Relaxed structures: Ga4P3As

In Ga4P3As, every Ga atom was replaced by Al or In. Each began in the structure of Ga4P3As, and the atoms and the lattice relaxed within its symmetry.

Ga4P3As (Amm2), relaxed in r2SCAN (our DFT code):
{"group": "Amm2", "cell": {"a": 3.894, "b": 7.785, "c": 11.003}, "sites": [["As", "2a", 0, 0, 0.6251], ["Ga", "2b", 0.5, 0, 0.0003], ["Ga", "2b", 0.5, 0, 0.4954], ["Ga", "4d", 0, 0.2452, 0.2521], ["P", "2a", 0, 0, 0.125], ["P", "4e", 0.5, 0.2499, 0.875]]}

Ga4P3As (Amm2), relaxed in optPBE-vdW (VASP):
{"group": "Amm2", "cell": {"a": 3.951, "b": 7.898, "c": 11.161}, "sites": [["As", "2a", 0, 0, 0.6251], ["Ga", "2b", 0.5, 0, 0.0003], ["Ga", "2b", 0.5, 0, 0.495], ["Ga", "4d", 0, 0.2449, 0.2523], ["P", "2a", 0, 0, 0.125], ["P", "4e", 0.5, 0.2499, 0.875]]}

Ga4P3As (Amm2), relaxed in optB86b-vdW (VASP):
{"group": "Amm2", "cell": {"a": 3.911, "b": 7.819, "c": 11.047}, "sites": [["As", "2a", 0, 0, 0.6252], ["Ga", "2b", 0.5, 0, 0.0004], ["Ga", "2b", 0.5, 0, 0.495], ["Ga", "4d", 0, 0.2449, 0.2523], ["P", "2a", 0, 0, 0.125], ["P", "4e", 0.5, 0.2498, 0.875]]}

Ga4P3As (Amm2), relaxed in LDA (CP2K):
{"group": "Amm2", "cell": {"a": 3.86, "b": 7.719, "c": 10.906}, "sites": [["As", "2a", 0, 0, 0.6252], ["Ga", "2b", 0.5, 0, 0.0004], ["Ga", "2b", 0.5, 0, 0.4952], ["Ga", "4d", 0, 0.245, 0.2522], ["P", "2a", 0, 0, 0.125], ["P", "4e", 0.5, 0.2498, 0.875]]}

Al4P3As (Amm2), relaxed in optPBE-vdW (VASP):
{"group": "Amm2", "cell": {"a": 3.942, "b": 7.882, "c": 11.14}, "sites": [["Al", "2b", 0.5, 0, 0.0004], ["Al", "2b", 0.5, 0, 0.4951], ["Al", "4d", 0, 0.2449, 0.2523], ["As", "2a", 0, 0, 0.6253], ["P", "2a", 0, 0, 0.1248], ["P", "4e", 0.5, 0.2496, 0.8749]]}

Al4P3As (Amm2), relaxed in optB86b-vdW (VASP):
{"group": "Amm2", "cell": {"a": 3.921, "b": 7.839, "c": 11.079}, "sites": [["Al", "2b", 0.5, 0, 0.0004], ["Al", "2b", 0.5, 0, 0.4951], ["Al", "4d", 0, 0.2449, 0.2522], ["As", "2a", 0, 0, 0.6253], ["P", "2a", 0, 0, 0.1248], ["P", "4e", 0.5, 0.2494, 0.8749]]}

In4P3As (Amm2), relaxed in r2SCAN (our DFT code):
{"group": "Amm2", "cell": {"a": 4.213, "b": 8.425, "c": 11.907}, "sites": [["As", "2a", 0, 0, 0.6254], ["In", "2b", 0.5, 0, 0.0003], ["In", "2b", 0.5, 0, 0.4958], ["In", "4d", 0, 0.2456, 0.2519], ["P", "2a", 0, 0, 0.1248], ["P", "4e", 0.5, 0.2494, 0.875]]}

In4P3As (Amm2), relaxed in optPBE-vdW (VASP):
{"group": "Amm2", "cell": {"a": 4.272, "b": 8.548, "c": 12.082}, "sites": [["As", "2a", 0, 0, 0.6254], ["In", "2b", 0.5, 0, 0.0003], ["In", "2b", 0.5, 0, 0.4953], ["In", "4d", 0, 0.2452, 0.252], ["P", "2a", 0, 0, 0.1248], ["P", "4e", 0.5, 0.2494, 0.875]]}

In4P3As (Amm2), relaxed in optB86b-vdW (VASP):
{"group": "Amm2", "cell": {"a": 4.228, "b": 8.455, "c": 11.945}, "sites": [["As", "2a", 0, 0, 0.6254], ["In", "2b", 0.5, 0, 0.0003], ["In", "2b", 0.5, 0, 0.4954], ["In", "4d", 0, 0.2453, 0.2521], ["P", "2a", 0, 0, 0.1247], ["P", "4e", 0.5, 0.2493, 0.875]]}

Al4P3As (Amm2), held on the lattice of Ga4P3As, relaxed in r2SCAN (our DFT code):
{"group": "Amm2", "cell": {"a": 3.894, "b": 7.785, "c": 11.003}, "sites": [["Al", "2b", 0.5, 0, 0.0004], ["Al", "2b", 0.5, 0, 0.4956], ["Al", "4d", 0, 0.2454, 0.252], ["As", "2a", 0, 0, 0.6253], ["P", "2a", 0, 0, 0.1248], ["P", "4e", 0.5, 0.2495, 0.875]]}

Al4P3As (Amm2), held on the lattice of Ga4P3As, relaxed in optPBE-vdW (VASP):
{"group": "Amm2", "cell": {"a": 3.95, "b": 7.899, "c": 11.161}, "sites": [["Al", "2b", 0.5, 0, 0.0004], ["Al", "2b", 0.5, 0, 0.4951], ["Al", "4d", 0, 0.2449, 0.2523], ["As", "2a", 0, 0, 0.6253], ["P", "2a", 0, 0, 0.1248], ["P", "4e", 0.5, 0.2496, 0.8749]]}

Al4P3As (Amm2), held on the lattice of Ga4P3As, relaxed in optB86b-vdW (VASP):
{"group": "Amm2", "cell": {"a": 3.911, "b": 7.819, "c": 11.048}, "sites": [["Al", "2b", 0.5, 0, 0.0004], ["Al", "2b", 0.5, 0, 0.4951], ["Al", "4d", 0, 0.2449, 0.2523], ["As", "2a", 0, 0, 0.6254], ["P", "2a", 0, 0, 0.1247], ["P", "4e", 0.5, 0.2494, 0.8749]]}

Al4P3As (Amm2), held on the lattice of Ga4P3As, relaxed in LDA (CP2K):
{"group": "Amm2", "cell": {"a": 3.86, "b": 7.719, "c": 10.906}, "sites": [["Al", "2b", 0.5, 0, 0.0004], ["Al", "2b", 0.5, 0, 0.4955], ["Al", "4d", 0, 0.2453, 0.2521], ["As", "2a", 0, 0, 0.6253], ["P", "2a", 0, 0, 0.1248], ["P", "4e", 0.5, 0.2495, 0.875]]}
